Relaxed structures: InGe2

In InGe2, every Ge atom was replaced by Al, Zn, Sn or Tl. Each began in the structure of InGe2, and the atoms and the lattice relaxed within its symmetry.

InGe2 (C2/m), relaxed in r2SCAN (VASP):
{"group": "C2/m", "cell": {"a": 4.66, "b": 4.82, "c": 6.1, "beta": 110.1}, "sites": [["Ge", "4i", 0.1977, 0.5, 0.3766], ["In", "2a", 0, 0, 0]]}

InGe2 (C2/m), relaxed in LDA (CP2K):
{"group": "C2/m", "cell": {"a": 4.56, "b": 4.635, "c": 6.178, "beta": 110.23}, "sites": [["Ge", "4i", 0.1886, 0.5, 0.3647], ["In", "2a", 0, 0, 0]]}

InAl2 (C2/m), relaxed in PBEsol (our DFT code):
{"group": "C2/m", "cell": {"a": 4.284, "b": 4.258, "c": 6.643, "beta": 105.89}, "sites": [["Al", "4i", 0.1885, 0.5, 0.3575], ["In", "2a", 0, 0, 0]]}

InAl2 (C2/m), relaxed in vdW-DF-cx (VASP):
{"group": "C2/m", "cell": {"a": 4.306, "b": 4.273, "c": 6.679, "beta": 105.74}, "sites": [["Al", "4i", 0.1893, 0.5, 0.3578], ["In", "2a", 0, 0, 0]]}

InAl2 (C2/m), relaxed in r2SCAN (VASP):
{"group": "C2/m", "cell": {"a": 4.27, "b": 4.248, "c": 6.643, "beta": 105.48}, "sites": [["Al", "4i", 0.1908, 0.5, 0.3594], ["In", "2a", 0, 0, 0]]}

InAl2 (C2/m), relaxed in rMS-RPBEl (VASP):
{"group": "C2/m", "cell": {"a": 4.315, "b": 4.323, "c": 6.641, "beta": 106.99}, "sites": [["Al", "4i", 0.1842, 0.5, 0.3564], ["In", "2a", 0, 0, 0]]}

InZn2 (C2/m), unstable to distortion according to a learned potential, relaxed in vdW-DF-cx (VASP):
{"group": "C2/m", "cell": {"a": 4.209, "b": 4.218, "c": 6.475, "beta": 108.18}, "sites": [["In", "2a", 0, 0, 0], ["Zn", "4i", 0.1848, 0.5, 0.3649]]}

InZn2 (C2/m), unstable to distortion according to a learned potential, relaxed in r2SCAN (VASP):
{"group": "C2/m", "cell": {"a": 4.204, "b": 4.211, "c": 6.489, "beta": 107.83}, "sites": [["In", "2a", 0, 0, 0], ["Zn", "4i", 0.1864, 0.5, 0.3663]]}

InZn2 (C2/m), unstable to distortion according to a learned potential, relaxed in LDA (CP2K):
{"group": "C2/m", "cell": {"a": 4.14, "b": 4.149, "c": 6.371, "beta": 108.11}, "sites": [["In", "2a", 0, 0, 0], ["Zn", "4i", 0.1859, 0.5, 0.3672]]}

InSn2 (Fmmm), relaxed in PBEsol (our DFT code):
{"group": "Fmmm", "cell": {"a": 4.963, "b": 4.996, "c": 12.635}, "sites": [["In", "4a", 0, 0, 0], ["Sn", "8i", 0, 0, 0.332]]}

InSn2 (Fmmm), relaxed in vdW-DF-cx (VASP):
{"group": "Fmmm", "cell": {"a": 4.986, "b": 5.015, "c": 12.668}, "sites": [["In", "4a", 0, 0, 0], ["Sn", "8i", 0, 0, 0.3319]]}

InSn2 (Fmmm), relaxed in r2SCAN (VASP):
{"group": "Fmmm", "cell": {"a": 4.969, "b": 5.009, "c": 13.034}, "sites": [["In", "4a", 0, 0, 0], ["Sn", "8i", 0, 0, 0.3302]]}

InSn2 (Fmmm), relaxed in HSE06 (our DFT code):
{"group": "Fmmm", "cell": {"a": 4.918, "b": 4.933, "c": 13.372}, "sites": [["In", "4a", 0, 0, 0], ["Sn", "8i", 0, 0, 0.3328]]}

InTl2 (I4/mmm), relaxed in PBEsol (our DFT code):
{"group": "I4/mmm", "cell": {"a": 3.346, "c": 14.753}, "sites": [["In", "2a", 0, 0, 0], ["Tl", "4e", 0, 0, 0.3383]]}

InTl2 (I4/mmm), relaxed in vdW-DF-cx (VASP):
{"group": "I4/mmm", "cell": {"a": 3.354, "c": 14.827}, "sites": [["In", "2a", 0, 0, 0], ["Tl", "4e", 0, 0, 0.338]]}

InTl2 (I4/mmm), relaxed in r2SCAN (VASP):
{"group": "I4/mmm", "cell": {"a": 3.393, "c": 15.051}, "sites": [["In", "2a", 0, 0, 0], ["Tl", "4e", 0, 0, 0.3407]]}

InTl2 (I4/mmm), relaxed in rMS-RPBEl (VASP):
{"group": "I4/mmm", "cell": {"a": 3.398, "c": 15.011}, "sites": [["In", "2a", 0, 0, 0], ["Tl", "4e", 0, 0, 0.3402]]}

InTl2 (I4/mmm), relaxed in HSE06 (our DFT code):
{"group": "I4/mmm", "cell": {"a": 3.438, "c": 14.782}, "sites": [["In", "2a", 0, 0, 0], ["Tl", "4e", 0, 0, 0.3405]]}
